Tetragonal HfZr2Mg3 from first principles

HfZr2Mg3 was derived from HfZr2Zn3 (P4/mmm) by rearranging the Zr and Hf atoms into a pattern of space group I4/mmm, then replacing Zn by Mg.

r2SCAN: meta-GGA DFT (VASP), gave the structure
PBEsol: plane-wave DFT (GPAW), relaxed for itself
PET-OMAD-S: machine-learned potential, relaxed for itself

Computing times, on virtual CPUs of a shared Intel Xeon server
Method | k-points | One run
r2SCAN (VASP) | 7×7×7 | not given
PBEsol (GPAW) | 7×7×7 | 5.3 min on 8 CPUs
PET-OMAD-S | n/a | under 1 s on 1 CPU
One run is the wall time to compute the 12-atom cell from scratch, at fixed geometry with those k-points, plus any analysis of its bands, orbitals and charges, which differs between methods.

The density of states is a broadened average over interpolated bands, and can be 20% or more from the value at the Fermi level itself.

Method | Formation energy (eV/atom) | Volume per atom (Å³) | Bulk modulus (GPa) | Density of states within 0.4 eV of E_F (states/eV per atom)
r2SCAN | 0.119 | 21.49 | n/a | 0.67
PBEsol | 0.151 | 20.94 | n/a | 0.75
PET-OMAD-S | 0.153 | 20.93 | 71 | n/a

It has no band gap in r2SCAN, and the states at the Fermi level are mainly Zr d and Hf d.

At 0 K, PET-OMAD-S finds no imaginary vibration in a supercell of 48 atoms. In r2SCAN it is unstable against its elements.

The crystal is tetragonal (I4/mmm). Its primitive cell in fractional coordinates:
a, b, c = 4.947, 4.947, 11.106 Å; α, β, γ = 102.87°, 102.87°, 90°
Mg 0.2507 0.7507 0.5014
Mg 0.7507 0.2507 0.5014
Mg 0.0826 0.5826 0.1652
Mg 0.5826 0.0826 0.1652
Mg 0.4167 0.9167 0.8333
Mg 0.9167 0.4167 0.8333
Zr 0.1667 0.1667 0.3333
Zr 0.6667 0.6667 0.3333
Zr 0.3346 0.3346 0.6692
Zr 0.9988 0.9988 0.9975
Hf 0.8329 0.8329 0.6657
Hf 0.5005 0.5005 0.0009